Relaxed structures: In2Si2O7

One point defect at a time was put into In2Si2O7: O vacancy (site 2 of 3); Si vacancy. The perfect cell has 33 atoms. Its lattice was held, and the atoms relaxed.

A neutral O vacancy (site 2 of 3) in In2Si2O7 (C2/m), 33-atom cell, relaxed in PBE (VASP):
{"group": "C2/m", "cell": {"a": 12.829, "b": 8.753, "c": 7.318, "beta": 94.21}, "sites": [["In", "4g", 0, 0.3107, 0], ["In", "8j", 0.1672, 0.1897, 0.6695], ["O", "4i", 0.0441, 0.5, 0.1887], ["O", "4i", 0.1107, 0, 0.4954], ["O", "4i", 0.1656, 0, 0.1607], ["O", "4i", 0.2284, 0, 0.8293], ["O", "8j", 0.0062, 0.1543, 0.7735], ["O", "8j", 0.1601, 0.3477, 0.4537], ["O", "8j", 0.1621, 0.3439, 0.9028], ["Si", "4i", 0.0633, 0, 0.2803], ["Si", "4i", 0.083, 0.5, 0.411], ["Si", "4i", 0.2303, 0.5, 0.9522]]}

A neutral Si vacancy in In2Si2O7 (C2/m), 33-atom cell, spin-polarized, relaxed in PBE (VASP):
32
Lattice="-5.6586 0 -4.6411 -4.4213 -4.3766 4.6477 -4.4213 4.3766 4.6477" pbc="T T T"
O -6.023 0 -2.611
Si -7.574 0 -1.965
O -7.92 -1.349 -1.097
O -4.224 0 -1.142
O -7.92 1.349 -1.097
In -6.707 -2.703 0.006
In -6.707 2.703 0.006
O -8.614 -2.604 1.093
O -5.352 -1.358 1.059
O -5.352 1.358 1.059
O -8.614 2.604 1.093
O -2.783 0 1.268
O -9.663 0 1.354
Si -5.682 0 1.935
O -7.244 0 2.376
Si -8.825 0 2.766
O -11.654 0 3.348
O -4.825 0 3.34
O -5.818 -3.016 3.614
O -5.818 3.016 3.614
O -9.143 -1.324 3.697
O -9.143 1.324 3.697
In -7.803 -2.682 4.636
In -7.803 2.682 4.636
In -4.477 -1.68 4.656
In -4.477 1.68 4.656
O -6.471 -1.347 5.647
O -6.471 1.347 5.647
O -10.821 0 6.021
Si -6.777 0 6.551
O -8.364 0 6.932
Si -9.919 0 7.383
